Relaxed structures: TiC

In TiC, one Ti atom in 16 was replaced by Ca, Co or Pd. All runs used one cell of 32 atoms, in which the atoms and the lattice relaxed.

Ca substituting for Ti in TiC (Fm-3m), 1 in 16, relaxed in r2SCAN:
{"group": "Im-3m", "cell": {"a": 8.737}, "sites": [["C", "8c", 0.25, 0.25, 0.25], ["C", "12d", 0, 0.25, 0.5], ["C", "12e", 0, 0, 0.2631], ["Ca", "2a", 0, 0, 0], ["Ti", "6b", 0, 0, 0.5], ["Ti", "24h", 0, 0.2511, 0.2511]]}

Ca substituting for Ti in TiC (Fm-3m), 1 in 16, relaxed in PBEsol:
{"group": "Im-3m", "cell": {"a": 8.663}, "sites": [["C", "8c", 0.25, 0.25, 0.25], ["C", "12d", 0, 0.25, 0.5], ["C", "12e", 0, 0, 0.2624], ["Ca", "2a", 0, 0, 0], ["Ti", "6b", 0, 0, 0.5], ["Ti", "24h", 0, 0.2512, 0.2512]]}

Ca substituting for Ti in TiC (Fm-3m), 1 in 16, relaxed in HSE06:
{"group": "Im-3m", "cell": {"a": 8.692}, "sites": [["C", "8c", 0.25, 0.25, 0.25], ["C", "12d", 0, 0.25, 0.5], ["C", "12e", 0, 0, 0.2631], ["Ca", "2a", 0, 0, 0], ["Ti", "6b", 0, 0, 0.5], ["Ti", "24h", 0, 0.251, 0.251]]}

Co substituting for Ti in TiC (Fm-3m), 1 in 16, relaxed in r2SCAN:
{"group": "Im-3m", "cell": {"a": 8.622}, "sites": [["C", "8c", 0.25, 0.25, 0.25], ["C", "12d", 0, 0.25, 0.5], ["C", "12e", 0, 0, 0.2474], ["Co", "2a", 0, 0, 0], ["Ti", "6b", 0, 0, 0.5], ["Ti", "24h", 0, 0.2488, 0.2488]]}

Co substituting for Ti in TiC (Fm-3m), 1 in 16, relaxed in PBEsol:
{"group": "Im-3m", "cell": {"a": 8.552}, "sites": [["C", "8c", 0.25, 0.25, 0.25], ["C", "12d", 0, 0.25, 0.5], ["C", "12e", 0, 0, 0.2466], ["Co", "2a", 0, 0, 0], ["Ti", "6b", 0, 0, 0.5], ["Ti", "24h", 0, 0.249, 0.249]]}

Co substituting for Ti in TiC (Fm-3m), 1 in 16, relaxed in HSE06:
{"group": "Im-3m", "cell": {"a": 8.579}, "sites": [["C", "8c", 0.25, 0.25, 0.25], ["C", "12d", 0, 0.25, 0.5], ["C", "12e", 0, 0, 0.248], ["Co", "2a", 0, 0, 0], ["Ti", "6b", 0, 0, 0.5], ["Ti", "24h", 0, 0.2488, 0.2488]]}

Pd substituting for Ti in TiC (Fm-3m), 1 in 16, relaxed in r2SCAN:
{"group": "Im-3m", "cell": {"a": 8.663}, "sites": [["C", "8c", 0.25, 0.25, 0.25], ["C", "12d", 0, 0.25, 0.5], ["C", "12e", 0, 0, 0.2541], ["Pd", "2a", 0, 0, 0], ["Ti", "6b", 0, 0, 0.5], ["Ti", "24h", 0, 0.25, 0.25]]}

Pd substituting for Ti in TiC (Fm-3m), 1 in 16, relaxed in PBEsol:
{"group": "Im-3m", "cell": {"a": 8.594}, "sites": [["C", "8c", 0.25, 0.25, 0.25], ["C", "12d", 0, 0.25, 0.5], ["C", "12e", 0, 0, 0.2538], ["Pd", "2a", 0, 0, 0], ["Ti", "6b", 0, 0, 0.5], ["Ti", "24h", 0, 0.2501, 0.2501]]}

Pd substituting for Ti in TiC (Fm-3m), 1 in 16, relaxed in HSE06:
{"group": "Im-3m", "cell": {"a": 8.616}, "sites": [["C", "8c", 0.25, 0.25, 0.25], ["C", "12d", 0, 0.25, 0.5], ["C", "12e", 0, 0, 0.2537], ["Pd", "2a", 0, 0, 0], ["Ti", "6b", 0, 0, 0.5], ["Ti", "24h", 0, 0.2499, 0.2499]]}
